Magnetic moments of TlVO3 (Pbcm)

The starting structure is Materials Project mp-22330.

Method
VASP relaxed the atoms and the lattice in PBE+U, with PBE PAW potentials (O, V_pv, Tl_d), a 520 eV cutoff, Gaussian smearing of 0.05 eV, U = 3.25 eV on V d and 4×2×4 k-points along the computed cell's own vectors. r2SCAN was run once at that geometry, with no U, from the same starting spins. The spins are collinear and spin–orbit coupling is left out, so no moment has an orbital part. An atom's moment is the part within a sphere round it, so the atoms' moments needn't add up to the cell's.

Computing times, on virtual CPUs of a shared server
Method | k-points | Work | Runs | Total CPU time
PBE+U (VASP) | 4×2×4 | 1 cell of 20 atoms, relaxed | 6 | 3.6 h
r2SCAN (VASP) | 4×2×4 | 1 cell of 20 atoms, fixed geometry | 1 | 83 min
A total includes any relaxation, mostly from another method's geometry, and further runs for band edges, spin states, other properties or references, whose cells and meshes can differ.

The PBE+U formation energy is against the pure elements, each relaxed by the same method but with no U on V. It includes the fitted corrections of Wang et al. (2021) that the Materials Project uses: −0.687 eV for each O and −1.700 eV for each V. In a test on known compounds, such values lay typically 0.05 eV per atom from measured enthalpies, and over 0.18 in one case of ten. It doesn't show whether the crystal is stable against other compounds.

Structure
The crystal is orthorhombic, Pbcm (No. 57), with a = 5.595 Å, b = 11.106 Å, c = 5.833 Å. These and the sites are of the conventional cell, and the computed one has 20 atoms.

Element | Site | Position | Spin moment in PBE+U (μB) | Spin moment in r2SCAN (μB)
O | 4c | 0.4207, 1/4, 0 | 0.00 | 0.00
O | 4d | 0.3721, 0.0300, 1/4 | 0.00 | 0.00
O | 4d | 0.1861, 0.6410, 1/4 | 0.00 | 0.00
V | 4d | 0.5146, 0.1620, 1/4 | 0.00 | 0.00
Tl | 4d | 0.0400, 0.3976, 1/4 | 0.00 | 0.00

Results
Property | Method and value
Net spin moment of the 20-atom cell | PBE+U gives 0.00 μB, r2SCAN gives 0.00 μB
Formation energy | PBE+U gives −2.015 eV/atom
Volume | PBE+U gives 18.12 Å³ per atom

In PBE+U the state given has no atom with a moment of 0.1 μB or more, and a gap at the computed k-points. Its spins started with sizes of 3 μB on V. The crystal was first relaxed from a start with parallel spins, and two other patterns of signs were then tried at that geometry. Both ended with much the same moments as the first. An order that wasn't tried may lie lower. The relaxation kept the symmetry of the atoms and their starting spins. Any distortions of under 0.02 Å were then averaged out.

Experiment
The measured lattice constant a is 5.16 Å (Ganne et al., 1974), while PBE+U gives 5.595 Å. The measured lattice constant c is 5.73 Å (Ganne et al., 1974), while PBE+U gives 5.833 Å. The measured lattice constant b is 11.22 Å (Ganne et al., 1974), while PBE+U gives 11.106 Å.